Trigonal GaAl3B2As6 from first principles

The starting structure is that of AlAs (F-43m), with 1/6 of the Al replaced by Ga and 1/3 of the Al replaced by B in one ordered arrangement.

How was it computed?
We optimised the atoms and lattice with plane-wave r2SCAN in our DFT code, keeping the symmetry. We then ran the hybrid HSE06 (VASP) on the result.

Computing times, on virtual CPUs of a shared AMD EPYC server
Method | k-points | One run
r2SCAN (our DFT code) | 7×7×1 | 54 s on 1 CPU
r2SCAN+D3(BJ) (our DFT code) | 7×7×1 | 29 s on 1 CPU
mTASK (VASP) | 7×7×1 | not given
r2SCAN0 (VASP) | 4×4×1 | not given
HSE06 (VASP) | 4×4×1 | not given
One run is the wall time to compute the 12-atom cell from scratch, at fixed geometry with those k-points, plus any analysis of its bands, orbitals and charges, which differs between methods.

For the thermal conductivity, force constants were fitted to randomly displaced supercells, with k-meshes of their own, for the phonons' Boltzmann equation with three-phonon, four-phonon and isotope scattering. The crystal is perfect, ordered and at its 0 K volume, and conduction and scattering by electrons are left out. With r2SCAN or PBEsol, half of about 90 measured crystals came within a fifth and nine in ten within a factor of 2, not counting the softest and most anharmonic, for which no value is given. A random alloy can conduct several times less than an ordered one, and tens of times less if its masses differ widely. A learned potential lacks long-range dipole forces, and is typically 10 to 25% from DFT.

Where are the atoms?
The crystal is trigonal (P3m1). Its primitive cell in POSCAR format:
GaAl3B2As6
1.0
3.8136 0 0
-1.9068 3.3027 0
0 0 18.8521
B Al Ga As
2 3 1 6
Direct
0 0 0.008
0.3333 0.6667 0.1515
0.6667 0.3333 0.3163
0 0 0.4946
0.3333 0.6667 0.6731
0.6667 0.3333 0.8503
0.3333 0.6667 0.0422
0.6667 0.3333 0.1855
0 0 0.3652
0.3333 0.6667 0.5436
0.6667 0.3333 0.7215
0 0 0.8983

What is known of its stability?
At 0 K, r2SCAN finds no imaginary vibration at the zone centre.

What does the calculation predict?
Method | Band gap (eV) | Formation energy (eV/atom) | Volume per atom (Å³) | Mean lattice thermal conductivity at 300 K (W/(m K))
r2SCAN | 0.46 | −0.244 | 19.79 | 25.5
HSE06 | 0.96 | n/a | n/a | n/a

In r2SCAN the valence edge is mainly As p; the conduction edge is mainly B s and B p. r2SCAN0 typically makes a semiconductor's gap 0.7 eV too wide. The hybrid r2SCAN0 in the program VASP disagrees on the band gap, giving 1.79 eV. PBEsol in the program VASP disagrees on the band gap, giving 0.16 eV.